Relaxed structures from a DFT study of interstitial Si in WSe2 (P63/mmc)

They can include metastable forms and reference structures, such as a clean host or a free molecule. Learned potentials proposed many of the starting structures, and made any amorphous part.

A periodic cell (Se36SiW18, charge +2), relaxed in r2SCAN+rVV10:
55
Lattice="9.9001 0 0 4.95 8.5737 0 0 0 13.1509" pbc="T T T"
Si 14.843 8.567 0.002
Se 1.673 0.973 1.683
Se 4.954 0.963 1.674
Se 8.231 0.973 1.678
Se 3.309 3.817 1.674
Se 6.599 3.817 1.664
Se 9.902 3.832 1.667
Se 4.95 6.644 1.676
Se 8.262 6.668 1.667
Se 11.542 6.668 1.671
W 3.32 1.92 3.343
W 6.577 1.924 3.341
W 9.896 1.919 3.326
W 4.952 4.737 3.348
W 8.239 4.761 3.33
W 11.552 4.759 3.332
W 6.606 7.615 3.325
W 9.894 7.625 3.332
W 13.186 7.616 3.328
Se 1.655 0.96 4.979
Se 4.955 0.958 5.006
Se 8.251 0.961 4.982
Se 3.306 3.817 5.011
Se 6.604 3.816 5.011
Se 9.901 3.817 4.99
Se 4.954 6.673 4.983
Se 8.25 6.674 4.99
Se 11.554 6.674 4.992
Se 8.247 4.758 8.134
Se 11.543 4.756 8.134
Se 9.894 7.616 8.138
Se 3.297 1.901 8.153
Se 6.6 1.901 8.153
Se 9.896 1.9 8.159
Se 4.949 4.758 8.155
Se 6.598 7.612 8.162
Se 13.194 7.613 8.167
W 4.957 0.949 9.812
W 1.663 0.958 9.815
W 8.243 0.96 9.819
W 3.298 3.816 9.812
W 6.611 3.813 9.814
W 9.898 3.834 9.797
W 8.272 6.65 9.803
W 4.955 6.655 9.82
W 11.528 6.653 9.802
Se 3.307 1.906 11.472
Se 6.588 1.906 11.478
Se 9.901 1.926 11.468
Se 4.948 4.742 11.477
Se 8.251 4.756 11.479
Se 11.54 4.755 11.471
Se 6.621 7.605 11.464
Se 9.895 7.611 11.47
Se 13.175 7.603 11.459

A periodic cell (Se36SiW18, charge +4), relaxed in r2SCAN+rVV10:
55
Lattice="9.9001 0 0 4.95 8.5737 0 0 0 13.1509" pbc="T T T"
Si 3.304 1.914 0.573
Se 1.518 0.876 1.623
Se 5.096 0.863 1.595
Se 6.628 3.828 1.633
Se 9.877 3.827 1.629
Se 3.296 3.997 1.593
Se 8.251 6.641 1.627
Se 11.541 6.666 1.643
Se 8.251 0.967 1.665
Se 4.961 6.668 1.662
W 3.299 1.905 3.286
W 6.603 1.948 3.314
W 9.889 1.948 3.319
W 4.987 4.745 3.313
W 8.251 4.76 3.316
W 11.503 4.75 3.314
W 6.632 7.585 3.318
W 9.864 7.582 3.314
W 13.189 7.615 3.314
Se 4.937 0.959 4.944
Se 3.3 3.799 4.948
Se 1.669 0.962 4.951
Se 8.246 0.962 4.975
Se 6.607 3.815 5.004
Se 9.899 3.815 5.01
Se 4.957 6.662 4.975
Se 8.255 6.661 5.01
Se 11.541 6.663 4.981
Se 3.299 1.903 8.217
Se 6.605 1.903 8.179
Se 9.893 1.9 8.18
Se 4.954 4.767 8.177
Se 8.251 4.762 8.206
Se 11.539 4.771 8.171
Se 6.595 7.614 8.18
Se 9.9 7.607 8.171
Se 13.194 7.615 8.196
W 1.602 0.924 9.848
W 5.011 0.909 9.844
W 6.594 3.807 9.85
W 9.917 3.804 9.849
W 3.294 3.887 9.843
W 8.253 6.688 9.849
W 11.544 6.667 9.848
W 8.253 0.967 9.852
W 4.965 6.665 9.851
Se 3.309 1.912 11.337
Se 6.615 1.908 11.514
Se 9.883 1.906 11.517
Se 4.962 4.772 11.514
Se 8.25 4.762 11.503
Se 11.529 4.776 11.523
Se 6.594 7.602 11.519
Se 9.902 7.593 11.526
Se 13.195 7.614 11.507

A periodic cell (Se36SiW18), relaxed in r2SCAN+rVV10:
55
Lattice="9.9001 0 0 4.95 8.5737 0 0 0 13.1509" pbc="T T T"
Se 1.656 0.948 1.516
Se 4.948 0.944 1.542
Se 8.245 0.945 1.517
Se 3.325 3.797 1.508
Se 6.577 3.793 1.508
Se 9.9 3.817 1.485
Se 4.95 6.656 1.54
Se 8.248 6.694 1.504
Se 11.554 6.691 1.505
W 8.208 4.787 3.125
W 11.584 4.783 3.127
W 3.29 1.9 3.19
W 6.6 1.896 3.19
W 9.896 1.892 3.155
W 4.949 4.744 3.193
W 6.601 7.617 3.185
W 9.896 7.604 3.191
W 13.194 7.614 3.185
Se 9.898 3.889 4.665
Se 8.257 0.947 4.839
Se 1.642 0.95 4.84
Se 3.29 3.811 4.848
Se 6.615 3.808 4.848
Se 8.243 6.66 4.844
Se 11.557 6.657 4.846
Se 4.95 0.945 4.855
Se 4.952 6.661 4.853
Se 9.899 2.782 7.16
Se 3.28 1.87 8.349
Se 6.606 1.862 8.348
Se 4.952 4.76 8.342
Se 8.17 4.839 8.305
Se 11.621 4.84 8.316
Se 6.605 7.598 8.331
Se 13.193 7.615 8.332
Se 9.893 7.619 8.367
Si 9.911 1.396 8.742
W 9.899 3.815 9.852
W 4.944 0.972 10.024
W 3.297 3.788 9.98
W 6.617 3.776 9.98
W 4.95 6.681 10.018
W 8.221 6.652 10.019
W 11.577 6.666 10.017
W 1.81 0.816 10.122
W 8.102 0.839 10.121
Se 9.905 1.886 11.591
Se 4.956 4.741 11.627
Se 8.288 4.703 11.607
Se 11.507 4.707 11.604
Se 3.342 1.944 11.727
Se 6.543 1.934 11.729
Se 6.606 7.512 11.747
Se 13.191 7.532 11.745
Se 9.894 7.601 11.662

A periodic cell (Se36SiW18, atomic moments summing to 1.6 μB), relaxed in r2SCAN+rVV10:
55
Lattice="9.9001 0 0 4.95 8.5737 0 0 0 13.1509" pbc="T T T"
Se 1.673 0.975 1.725
Se 4.952 0.972 1.718
Se 8.252 0.959 1.708
Se 3.313 3.81 1.715
Se 6.591 3.807 1.708
Se 9.9 3.817 1.711
Se 4.949 6.677 1.705
Se 8.252 6.67 1.707
Se 11.543 6.668 1.711
W 3.315 1.92 3.409
W 6.588 1.918 3.395
W 9.907 1.908 3.382
W 4.952 4.747 3.393
W 11.551 4.749 3.369
W 8.234 4.756 3.364
W 6.607 7.63 3.375
W 9.886 7.628 3.368
W 13.189 7.623 3.369
Se 1.657 0.959 5.046
Se 8.256 0.957 5.033
Se 6.598 3.814 5.047
Se 9.898 3.822 5.029
Se 4.953 6.679 5.026
Se 8.253 6.667 5.027
Se 11.541 6.667 5.024
Se 4.959 0.951 5.052
Se 3.303 3.827 5.055
Se 3.309 1.907 8.121
Se 6.596 1.907 8.117
Se 9.896 1.895 8.118
Se 11.547 4.747 8.089
Se 4.952 4.752 8.114
Se 8.251 4.76 8.098
Se 6.593 7.617 8.111
Se 9.891 7.623 8.092
Se 13.192 7.615 8.099
W 8.262 6.656 9.748
W 11.534 6.653 9.735
W 4.964 0.945 9.777
W 8.243 0.945 9.77
W 1.66 0.951 9.775
W 3.298 3.825 9.776
W 6.615 3.818 9.78
W 9.898 3.827 9.751
W 4.943 6.665 9.762
Se 3.307 1.905 11.434
Se 6.597 1.904 11.438
Se 9.901 1.897 11.44
Se 4.95 4.756 11.434
Se 8.259 4.766 11.435
Se 11.536 4.764 11.429
Se 6.598 7.614 11.437
Se 9.898 7.601 11.427
Se 13.176 7.599 11.419
Si 14.847 8.571 13.149

A periodic cell (Se36SiW18, charge -2), relaxed in r2SCAN+rVV10:
55
Lattice="9.9001 0 0 4.95 8.5737 0 0 0 13.1509" pbc="T T T"
Se 1.661 0.94 1.464
Se 4.949 0.931 1.468
Se 8.239 0.938 1.465
Se 3.312 3.812 1.48
Se 6.588 3.81 1.48
Se 9.902 3.812 1.463
Se 4.949 6.648 1.48
Se 8.264 6.666 1.465
Se 11.535 6.665 1.47
W 3.316 1.895 3.119
W 6.578 1.892 3.121
W 9.895 1.891 3.114
W 8.242 4.773 3.115
W 11.552 4.767 3.12
W 6.613 7.588 3.115
W 13.184 7.591 3.121
W 4.948 4.752 3.151
W 9.893 7.608 3.15
Se 1.696 0.912 4.726
Se 8.211 0.919 4.736
Se 9.897 3.855 4.732
Se 4.95 0.946 4.814
Se 3.294 3.799 4.81
Se 6.611 3.796 4.807
Se 4.951 6.669 4.807
Se 8.246 6.656 4.812
Se 11.55 6.659 4.814
Se 9.932 1.919 6.764
Se 3.251 1.887 8.388
Se 6.64 1.881 8.385
Se 8.279 4.739 8.39
Se 11.51 4.737 8.389
Se 4.952 4.769 8.372
Se 9.886 7.614 8.396
Se 6.59 7.667 8.389
Se 13.2 7.671 8.384
Si 9.906 1.915 8.852
W 4.95 0.988 10.04
W 3.297 3.81 10.028
W 6.613 3.8 10.032
W 8.209 6.65 10.047
W 4.946 6.695 10.034
W 11.582 6.657 10.04
W 1.746 0.898 10.163
W 8.166 0.907 10.156
W 9.896 3.931 10.162
Se 3.354 1.946 11.744
Se 6.545 1.934 11.745
Se 9.9 1.911 11.74
Se 4.951 4.766 11.662
Se 8.18 4.788 11.747
Se 11.614 4.79 11.741
Se 6.588 7.556 11.749
Se 9.894 7.617 11.664
Se 13.197 7.563 11.746

A periodic cell (Se36SiW18, charge -1, atomic moments summing to 0.8 μB), relaxed in r2SCAN+rVV10:
55
Lattice="9.9001 0 0 4.95 8.5737 0 0 0 13.1509" pbc="T T T"
Se 1.666 0.939 1.472
Se 4.956 0.931 1.481
Se 8.241 0.938 1.475
Se 3.312 3.815 1.488
Se 6.583 3.807 1.486
Se 9.903 3.814 1.477
Se 4.939 6.647 1.485
Se 8.27 6.667 1.465
Se 11.541 6.663 1.492
W 3.324 1.905 3.128
W 6.585 1.892 3.135
W 9.893 1.888 3.118
W 8.23 4.777 3.119
W 11.56 4.759 3.141
W 6.612 7.572 3.114
W 13.19 7.599 3.14
W 4.944 4.753 3.164
W 9.894 7.609 3.163
Se 1.704 0.893 4.707
Se 9.876 3.855 4.735
Se 8.226 0.933 4.762
Se 4.955 0.95 4.821
Se 3.299 3.798 4.828
Se 6.607 3.802 4.815
Se 4.956 6.668 4.817
Se 8.246 6.655 4.817
Se 11.555 6.66 4.825
Se 10.164 1.981 6.765
Se 3.269 1.888 8.382
Se 6.62 1.88 8.372
Se 8.267 4.746 8.383
Se 11.514 4.746 8.384
Se 4.941 4.763 8.37
Se 9.881 7.613 8.386
Se 6.588 7.653 8.378
Se 13.188 7.654 8.372
Si 9.83 1.916 8.832
W 4.944 0.978 10.038
W 3.283 3.804 10.026
W 6.607 3.794 10.025
W 4.936 6.696 10.026
W 8.21 6.654 10.039
W 11.568 6.656 10.037
W 1.731 0.914 10.128
W 8.143 0.89 10.142
W 9.904 3.931 10.144
Se 3.334 1.931 11.736
Se 6.539 1.93 11.741
Se 9.886 1.906 11.719
Se 4.947 4.765 11.654
Se 8.183 4.785 11.735
Se 11.601 4.786 11.743
Se 6.583 7.573 11.731
Se 9.886 7.615 11.667
Se 13.191 7.557 11.743

A periodic cell (Se36SiW18, charge +1, atomic moments summing to 0.8 μB), relaxed in r2SCAN+rVV10:
55
Lattice="9.9001 0 0 4.95 8.5737 0 0 0 13.1509" pbc="T T T"
Se 1.668 0.969 1.698
Se 4.961 0.971 1.691
Se 8.237 0.961 1.69
Se 3.318 3.817 1.69
Se 6.595 3.813 1.684
Se 9.9 3.826 1.682
Se 4.946 6.661 1.688
Se 8.261 6.668 1.68
Se 11.541 6.666 1.688
W 9.894 1.914 3.342
W 8.237 4.759 3.343
W 11.551 4.751 3.344
W 6.604 7.617 3.34
W 9.89 7.627 3.345
W 13.185 7.617 3.346
W 3.324 1.923 3.365
W 6.581 1.929 3.374
W 4.957 4.739 3.374
Se 1.657 0.961 4.996
Se 4.956 0.953 5.028
Se 8.254 0.959 5.004
Se 3.303 3.821 5.029
Se 6.605 3.819 5.033
Se 9.9 3.819 5.004
Se 4.954 6.677 5.002
Se 8.252 6.672 5.003
Se 11.543 6.667 5.004
Se 3.307 1.907 8.14
Se 6.597 1.902 8.141
Se 9.896 1.897 8.142
Se 4.949 4.754 8.14
Se 8.244 4.755 8.112
Se 11.546 4.753 8.115
Se 6.596 7.615 8.14
Se 9.894 7.621 8.116
Se 13.193 7.613 8.149
W 4.96 0.946 9.8
W 1.664 0.957 9.798
W 8.246 0.958 9.804
W 3.299 3.823 9.8
W 6.613 3.815 9.802
W 9.893 3.834 9.77
W 8.268 6.645 9.771
W 4.956 6.659 9.802
W 11.525 6.651 9.779
Se 13.182 7.605 11.446
Se 3.308 1.907 11.456
Se 6.589 1.905 11.465
Se 9.904 1.913 11.456
Se 4.949 4.748 11.463
Se 8.255 4.76 11.46
Se 11.531 4.756 11.455
Se 6.613 7.613 11.454
Se 9.888 7.603 11.453
Si 14.846 8.571 13.149

A periodic cell (Se76SiW38, charge +2), relaxed in r2SCAN+rVV10:
115
Lattice="-11.5501 -8.5737 0 -13.2001 5.7158 0 -6.6001 0 -13.1509" pbc="T T T"
Si -6.604 -0.003 -13.149
Se -16.474 -7.602 -11.489
Se -24.755 -4.756 -11.502
Se -21.462 -4.751 -11.5
Se -18.15 -4.747 -11.503
Se -14.836 -4.749 -11.502
Se -26.386 -1.896 -11.501
Se -23.1 -1.902 -11.504
Se -19.801 -1.91 -11.501
Se -16.496 -1.908 -11.504
Se -13.198 -1.896 -11.503
Se -9.912 -1.907 -11.504
Se -21.453 0.939 -11.502
Se -18.148 0.937 -11.503
Se -24.745 0.957 -11.502
Se -14.857 0.955 -11.504
Se -11.567 0.963 -11.502
Se -8.274 0.972 -11.487
Se -19.801 3.785 -11.488
Se -16.49 3.807 -11.504
W -18.149 -6.651 -9.836
W -14.816 -6.645 -9.823
W -26.403 -3.801 -9.837
W -23.104 -3.802 -9.837
W -19.803 -3.813 -9.836
W -16.494 -3.812 -9.838
W -13.193 -3.8 -9.838
W -21.452 -0.957 -9.838
W -18.146 -0.959 -9.839
W -8.262 -0.956 -9.836
W -24.743 -0.948 -9.837
W -14.85 -0.949 -9.84
W -11.549 -0.941 -9.839
W -23.094 1.908 -9.838
W -19.799 1.868 -9.825
W -16.507 1.906 -9.839
W -13.209 1.911 -9.839
W -9.935 1.928 -9.823
W -18.138 4.759 -9.837
Se -16.491 -7.614 -8.183
Se -21.46 -4.752 -8.164
Se -18.148 -4.759 -8.172
Se -11.545 -4.757 -8.174
Se -14.838 -4.749 -8.165
Se -26.387 -1.898 -8.164
Se -23.099 -1.902 -8.17
Se -19.798 -1.908 -8.175
Se -16.496 -1.907 -8.175
Se -13.197 -1.896 -8.176
Se -9.902 -1.901 -8.173
Se -21.453 0.943 -8.167
Se -18.147 0.94 -8.166
Se -14.856 0.955 -8.176
Se -11.566 0.961 -8.165
Se -8.258 0.961 -8.183
Se -19.8 3.803 -8.184
Se -16.5 3.812 -8.172
Se -13.206 3.817 -8.175
Se -18.144 -6.675 -4.977
Se -14.85 -6.67 -4.98
Se -11.55 -6.661 -4.969
Se -23.092 -3.819 -4.97
Se -19.785 -3.819 -4.987
Se -16.494 -3.813 -4.976
Se -13.204 -3.798 -4.986
Se -9.897 -3.802 -4.985
Se -21.448 -0.958 -4.98
Se -18.153 -0.963 -4.976
Se -14.855 -0.952 -4.977
Se -11.552 -0.951 -4.977
Se -8.251 -0.956 -4.982
Se -4.963 -0.961 -4.988
Se -19.806 1.898 -4.978
Se -16.512 1.891 -4.987
Se -13.202 1.901 -4.981
Se -9.89 1.894 -4.988
Se -14.86 4.755 -4.969
W -13.212 -7.617 -3.316
W -21.416 -4.787 -3.33
W -18.141 -4.77 -3.313
W -14.843 -4.764 -3.314
W -8.257 -4.767 -3.314
W -11.551 -4.727 -3.327
W -23.088 -1.902 -3.316
W -19.802 -1.917 -3.314
W -16.5 -1.909 -3.312
W -13.204 -1.9 -3.313
W -9.898 -1.902 -3.314
W -6.607 -1.911 -3.315
W -18.157 0.942 -3.314
W -8.246 0.944 -3.315
W -4.947 0.943 -3.315
W -14.857 0.954 -3.314
W -11.547 0.955 -3.316
W -16.535 3.786 -3.329
W -13.201 3.792 -3.317
Se -11.548 -6.643 -1.665
Se -23.075 -3.829 -1.666
Se -19.784 -3.822 -1.651
Se -9.897 -3.798 -1.65
Se -6.606 -3.816 -1.65
Se -4.965 -0.962 -1.651
Se -11.549 -0.949 -1.651
Se -9.888 1.892 -1.652
Se -6.595 1.897 -1.65
Se -14.875 4.745 -1.665
Se -14.86 -6.665 -1.648
Se -16.493 -3.814 -1.648
Se -13.202 -3.796 -1.65
Se -21.438 -0.951 -1.648
Se -18.153 -0.963 -1.649
Se -14.854 -0.95 -1.648
Se -8.25 -0.956 -1.648
Se -16.514 1.891 -1.65
Se -13.2 1.889 -1.649

A periodic cell (Se76SiW38), relaxed in r2SCAN+rVV10:
115
Lattice="-11.5501 -8.5737 0 -13.2001 5.7158 0 -6.6001 0 -13.1509" pbc="T T T"
Se -18.153 -4.739 -11.574
Se -16.487 -7.631 -11.508
Se -24.765 -4.761 -11.464
Se -21.502 -4.766 -11.529
Se -14.804 -4.771 -11.527
Se -26.389 -1.912 -11.47
Se -23.115 -1.896 -11.474
Se -13.187 -1.898 -11.467
Se -9.903 -1.909 -11.46
Se -19.821 -1.841 -11.537
Se -16.488 -1.843 -11.531
Se -11.565 0.949 -11.472
Se -8.263 0.94 -11.507
Se -24.737 0.954 -11.462
Se -21.459 0.976 -11.465
Se -18.152 0.984 -11.473
Se -14.845 0.976 -11.471
Se -19.802 3.809 -11.473
Se -16.493 3.816 -11.465
W -18.152 -6.655 -9.886
W -19.847 -3.763 -9.932
W -16.46 -3.766 -9.93
W -14.851 -6.66 -9.836
W -26.403 -3.807 -9.794
W -23.107 -3.807 -9.818
W -13.198 -3.81 -9.816
W -24.753 -0.948 -9.8
W -21.457 -0.936 -9.823
W -18.155 -0.941 -9.846
W -14.848 -0.935 -9.824
W -11.547 -0.948 -9.799
W -8.251 -0.949 -9.817
W -23.102 1.912 -9.79
W -19.805 1.914 -9.801
W -16.498 1.914 -9.801
W -13.201 1.913 -9.798
W -9.902 1.916 -9.84
W -18.15 4.767 -9.82
Se -18.155 -4.648 -8.389
Se -16.514 -7.599 -8.191
Se -21.423 -4.745 -8.191
Se -14.881 -4.746 -8.188
Se -19.802 -1.91 -8.195
Se -16.503 -1.909 -8.196
Se -18.151 0.943 -8.151
Se -8.239 0.978 -8.191
Se -11.56 -4.758 -8.133
Se -26.417 -1.89 -8.143
Se -23.095 -1.904 -8.148
Se -13.208 -1.902 -8.148
Se -9.894 -1.891 -8.132
Se -21.448 0.952 -8.135
Se -14.85 0.953 -8.138
Se -11.534 0.968 -8.146
Se -19.799 3.825 -8.144
Se -16.51 3.82 -8.135
Se -13.194 3.819 -8.134
Se -18.139 -5.837 -5.931
Se -14.873 -6.699 -4.783
Se -11.56 -6.67 -4.84
Se -23.11 -3.812 -4.839
Se -13.191 -3.809 -4.837
Se -9.901 -3.805 -4.833
Se -19.874 -3.725 -4.836
Se -16.424 -3.727 -4.836
Se -8.255 -0.966 -4.778
Se -4.938 -0.97 -4.777
Se -21.459 -0.927 -4.847
Se -18.149 -0.935 -4.837
Se -14.834 -0.933 -4.847
Se -11.534 -0.943 -4.809
Se -19.799 1.926 -4.8
Se -16.5 1.91 -4.829
Se -13.196 1.91 -4.833
Se -9.877 1.879 -4.782
Se -14.862 4.766 -4.806
Si -6.596 1.389 -4.326
W -18.15 -4.747 -3.285
W -21.461 -4.761 -3.169
W -14.838 -4.765 -3.169
W -11.546 -4.768 -3.173
W -8.262 -4.766 -3.162
W -23.097 -1.895 -3.181
W -19.817 -1.87 -3.168
W -16.48 -1.871 -3.168
W -13.199 -1.897 -3.173
W -18.14 0.948 -3.16
W -14.848 0.952 -3.171
W -13.202 3.811 -3.166
W -13.184 -7.607 -3.143
W -9.899 -1.935 -3.132
W -6.597 -1.913 -3.098
W -11.566 0.973 -3.142
W -16.496 3.778 -3.128
W -8.426 0.826 -2.981
W -4.769 0.822 -2.98
Se -19.772 -3.819 -1.553
Se -16.529 -3.82 -1.554
Se -11.524 -6.664 -1.503
Se -6.6 -3.85 -1.489
Se -23.102 -3.792 -1.514
Se -13.195 -3.797 -1.514
Se -9.916 -3.84 -1.489
Se -21.459 -0.953 -1.501
Se -18.148 -0.957 -1.499
Se -11.566 -0.951 -1.497
Se -14.84 -0.949 -1.502
Se -16.486 1.871 -1.486
Se -13.224 1.915 -1.495
Se -6.598 1.904 -1.525
Se -14.831 4.763 -1.49
Se -14.755 -6.609 -1.413
Se -8.274 -1.065 -1.382
Se -4.921 -1.068 -1.378
Se -9.992 1.97 -1.413

A periodic cell (Se76SiW38, charge -2), relaxed in r2SCAN+rVV10:
115
Lattice="-11.5501 -8.5737 0 -13.2001 5.7158 0 -6.6001 0 -13.1509" pbc="T T T"
Se -16.475 -7.638 -11.542
Se -21.476 -4.748 -11.498
Se -18.151 -4.737 -11.541
Se -14.822 -4.749 -11.506
Se -26.358 -1.917 -11.478
Se -19.81 -1.866 -11.479
Se -16.497 -1.869 -11.477
Se -9.928 -1.939 -11.475
Se -11.587 0.935 -11.476
Se -8.271 0.931 -11.537
Se -19.802 3.773 -11.506
Se -16.47 3.781 -11.475
Se -24.749 -4.768 -11.448
Se -23.099 -1.896 -11.444
Se -13.205 -1.908 -11.444
Se -24.744 0.945 -11.446
Se -21.459 0.947 -11.445
Se -14.853 0.948 -11.442
Se -18.15 0.95 -11.447
W -18.149 -6.671 -9.903
W -14.824 -6.671 -9.87
W -19.81 -3.789 -9.867
W -16.489 -3.792 -9.869
W -8.261 -0.979 -9.865
W -9.923 1.9 -9.867
W -18.138 4.738 -9.87
W -26.398 -3.813 -9.797
W -23.1 -3.809 -9.795
W -13.199 -3.816 -9.795
W -24.745 -0.954 -9.78
W -18.153 -0.953 -9.794
W -14.852 -0.953 -9.782
W -11.552 -0.959 -9.795
W -21.45 -0.95 -9.781
W -23.104 1.898 -9.78
W -19.803 1.901 -9.795
W -16.5 1.899 -9.782
W -13.204 1.901 -9.784
Se -16.465 -7.644 -8.275
Se -18.15 -4.728 -8.272
Se -8.281 0.93 -8.27
Se -21.425 -4.781 -8.169
Se -14.877 -4.781 -8.17
Se -19.798 3.836 -8.168
Se -11.558 -4.764 -8.113
Se -26.42 -1.9 -8.14
Se -23.097 -1.914 -8.114
Se -19.798 -1.928 -8.138
Se -16.504 -1.93 -8.14
Se -13.198 -1.913 -8.121
Se -9.885 -1.896 -8.138
Se -18.157 0.949 -8.12
Se -14.851 0.95 -8.111
Se -21.446 0.956 -8.114
Se -11.532 0.957 -8.141
Se -16.517 3.82 -8.142
Se -13.199 3.813 -8.122
Se -18.138 -6.669 -6.242
Se -11.571 -6.666 -4.781
Se -23.074 -3.823 -4.753
Se -13.231 -3.814 -4.754
Se -9.894 -3.78 -4.782
Se -21.434 -0.958 -4.782
Se -14.858 -0.96 -4.78
Se -19.795 1.948 -4.755
Se -16.511 1.93 -4.779
Se -13.182 1.917 -4.78
Se -14.934 -6.677 -4.662
Se -19.745 -3.865 -4.664
Se -16.556 -3.862 -4.664
Se -18.15 -0.977 -4.749
Se -11.521 -0.926 -4.748
Se -8.223 -0.863 -4.664
Se -4.975 -0.863 -4.662
Se -9.819 1.897 -4.664
Se -14.881 4.788 -4.747
Si -6.602 1.915 -4.155
W -13.198 -7.592 -3.071
W -11.542 -4.755 -3.121
W -8.255 -4.759 -3.122
W -23.102 -1.889 -3.121
W -19.819 -1.903 -3.073
W -16.479 -1.901 -3.072
W -13.195 -1.887 -3.112
W -9.884 -1.909 -3.073
W -18.145 0.952 -3.112
W -14.851 0.961 -3.129
W -11.557 0.983 -3.072
W -16.517 3.802 -3.071
W -13.212 3.819 -3.111
W -21.455 -4.753 -3.033
W -14.847 -4.75 -3.033
W -6.599 -1.902 -3.033
W -18.15 -4.637 -2.857
W -8.353 0.904 -2.857
W -4.851 0.903 -2.855
Se -11.525 -6.647 -1.448
Se -23.141 -3.777 -1.439
Se -13.158 -3.777 -1.44
Se -9.901 -3.828 -1.448
Se -6.6 -3.85 -1.438
Se -21.47 -0.927 -1.448
Se -18.147 -0.937 -1.436
Se -14.826 -0.92 -1.447
Se -11.556 -0.944 -1.437
Se -16.492 1.88 -1.446
Se -13.233 1.921 -1.446
Se -14.847 4.766 -1.436
Se -14.748 -6.615 -1.316
Se -19.889 -3.733 -1.316
Se -16.412 -3.729 -1.316
Se -8.263 -1.054 -1.315
Se -4.936 -1.057 -1.314
Se -6.603 1.916 -1.267
Se -10.007 1.956 -1.315

A periodic cell (Se76SiW38, charge -1, atomic moments summing to 0.8 μB), relaxed in r2SCAN+rVV10:
115
Lattice="-11.5501 -8.5737 0 -13.2001 5.7158 0 -6.6001 0 -13.1509" pbc="T T T"
Se -16.469 -7.641 -11.538
Se -21.482 -4.754 -11.499
Se -18.15 -4.735 -11.528
Se -14.82 -4.744 -11.504
Se -26.356 -1.914 -11.477
Se -19.81 -1.863 -11.483
Se -16.491 -1.875 -11.47
Se -9.924 -1.931 -11.465
Se -11.579 0.936 -11.467
Se -8.27 0.933 -11.53
Se -19.812 3.77 -11.51
Se -16.46 3.773 -11.486
Se -24.746 -4.771 -11.449
Se -23.097 -1.894 -11.445
Se -13.199 -1.907 -11.439
Se -21.46 0.95 -11.446
Se -18.147 0.948 -11.448
Se -14.842 0.944 -11.442
Se -24.744 0.951 -11.442
W -18.151 -6.677 -9.902
W -14.817 -6.659 -9.867
W -19.829 -3.784 -9.868
W -16.479 -3.799 -9.854
W -8.254 -0.971 -9.851
W -9.915 1.902 -9.853
W -18.139 4.713 -9.882
W -26.396 -3.815 -9.799
W -23.101 -3.808 -9.794
W -13.2 -3.815 -9.786
W -24.742 -0.952 -9.78
W -18.152 -0.958 -9.793
W -14.847 -0.953 -9.778
W -11.548 -0.956 -9.786
W -21.449 -0.948 -9.782
W -23.101 1.902 -9.776
W -19.803 1.901 -9.796
W -16.492 1.896 -9.787
W -13.2 1.901 -9.78
Se -16.453 -7.675 -8.301
Se -18.173 -4.723 -8.28
Se -21.433 -4.773 -8.165
Se -14.87 -4.783 -8.156
Se -8.261 0.944 -8.244
Se -19.792 3.828 -8.167
Se -11.553 -4.763 -8.11
Se -26.414 -1.9 -8.144
Se -23.095 -1.911 -8.114
Se -19.8 -1.924 -8.139
Se -16.501 -1.928 -8.137
Se -13.194 -1.912 -8.113
Se -9.879 -1.893 -8.132
Se -18.151 0.948 -8.125
Se -21.442 0.957 -8.113
Se -14.847 0.95 -8.108
Se -11.528 0.961 -8.133
Se -16.512 3.814 -8.149
Se -13.199 3.816 -8.121
Se -17.874 -6.566 -6.259
Se -11.57 -6.668 -4.79
Se -23.078 -3.821 -4.769
Se -13.234 -3.817 -4.764
Se -9.902 -3.787 -4.795
Se -21.438 -0.958 -4.793
Se -18.15 -0.97 -4.759
Se -14.862 -0.962 -4.789
Se -11.535 -0.935 -4.77
Se -19.799 1.942 -4.772
Se -16.512 1.926 -4.793
Se -13.19 1.913 -4.793
Se -14.873 4.784 -4.763
Se -14.898 -6.673 -4.683
Se -19.755 -3.848 -4.685
Se -16.542 -3.84 -4.682
Se -8.231 -0.881 -4.701
Se -4.966 -0.886 -4.693
Se -9.843 1.901 -4.699
Si -6.656 1.917 -4.188
W -13.19 -7.602 -3.081
W -21.458 -4.755 -3.055
W -11.547 -4.759 -3.131
W -8.256 -4.759 -3.134
W -23.102 -1.891 -3.131
W -19.819 -1.897 -3.087
W -16.481 -1.894 -3.079
W -13.199 -1.89 -3.122
W -9.892 -1.908 -3.096
W -6.604 -1.901 -3.06
W -18.148 0.958 -3.123
W -14.855 0.96 -3.139
W -11.56 0.973 -3.096
W -16.509 3.802 -3.09
W -13.21 3.817 -3.124
W -14.851 -4.752 -3.047
W -18.139 -4.633 -2.894
W -8.369 0.894 -2.901
W -4.856 0.916 -2.911
Se -11.525 -6.65 -1.455
Se -23.137 -3.782 -1.452
Se -9.905 -3.824 -1.463
Se -6.604 -3.84 -1.453
Se -21.472 -0.927 -1.458
Se -14.828 -0.919 -1.453
Se -11.558 -0.949 -1.452
Se -16.495 1.886 -1.457
Se -13.231 1.915 -1.463
Se -13.164 -3.783 -1.448
Se -4.936 -1.036 -1.351
Se -18.151 -0.931 -1.445
Se -14.845 4.759 -1.446
Se -14.764 -6.63 -1.338
Se -19.879 -3.739 -1.342
Se -16.421 -3.733 -1.327
Se -8.267 -1.052 -1.342
Se -10.007 1.949 -1.342
Se -6.609 1.911 -1.311
